Tetragonal HfTiNbZn from first principles

This crystal was derived from HfTiNbAu (P4mm) by replacing Au by Zn.

Method
We optimised the atoms and lattice with plane-wave PBEsol in our DFT code, keeping the symmetry. For comparison we relaxed it with the hybrid HSE06 (our DFT code).

Computing times, on virtual CPUs of a shared AMD EPYC server
Method | k-points | One run
PBEsol (our DFT code) | 12×12×6 | 38 s on 1 CPU
r2SCAN (our DFT code) | 12×12×6 | 61 s on 1 CPU
mBEEF (VASP) | 12×12×6 | not given
HSEsol (our DFT code) | 10×10×5 | 48 s on 4 CPUs
HSE06 (our DFT code) | 10×10×5 | 46 s on 4 CPUs
One run is the wall time to compute the 4-atom cell from scratch, at fixed geometry with those k-points, plus any analysis of its bands, orbitals and charges, which differs between methods.

The plasma energy is the unscreened one, from the bands' slopes on the Fermi surface, which was sampled on a fine grid of its own, and not on the k-mesh. It is not the plasmon's energy, which is shifted by transitions between bands. Among metals that have been measured, Drude fits to optical data mostly come within 10% of such values for simple and noble metals. They are up to about 40% lower for transition metals and their compounds, and lower still for strongly correlated ones. The mean over directions is a root mean square. Spin-orbit coupling can matter with Hf: in tests on metals with 5d elements, it lowered the plasma energy by 5% typically and 17% at most. The resistivity is only the part that phonons cause in a perfect, ordered crystal, by the Boltzmann equation with harmonic phonons and no thermal expansion. In tests, half of 74 compounds measured 1.1 to 2 times r2SCAN's value, or 1.2 to 2.1 times PBEsol's, in part from their defects. A quarter measured more, carbides often several times as much, and a few about a third less than was computed. Spin-orbit coupling is left out, and can matter with Hf: in tests with Ta, W, Re, Ir and Pt, leaving it out put the resistivity 4 to 36% low. With a mean free path under about 3 nm a real metal's resistivity begins to saturate. That is left out, and may be why PBEsol puts titanium's and vanadium's about 25% high. The mean over directions is the inverse of the mean conductivity, and is near a polycrystal's value. HSE06 tends to make a metal's bands too wide and its moments too large, so a GGA is often nearer to measurement.

Structure
The crystal is tetragonal (P4mm). Its primitive cell in JSON:
{"lattice_angstrom": [[3.3087, 0.0, 0.0], [0.0, 3.3087, 0.0], [0.0, 0.0, 6.2898]], "species": ["Ti", "Nb", "Hf", "Zn"], "fractional": [[0.0, 0.0, 0.4943], [0.5, 0.5, 0.2625], [0.0, 0.0, 0.9963], [0.5, 0.5, 0.7296]]}

Stability
At 0 K, PBEsol finds no imaginary vibration in a supercell of 128 atoms.

Properties
Method | Formation energy (eV/atom) | Volume per atom (Å³) | Resistivity from phonons at 300 K (mean over directions), in μΩ cm | Drude plasma energy (mean over directions), in eV
PBEsol | −0.092 | 17.21 | 40.1 | 4.80
HSE06 | −0.037 | 18.01 | n/a | n/a

It has no band gap in PBEsol. It has none in HSEsol or HSE06 either.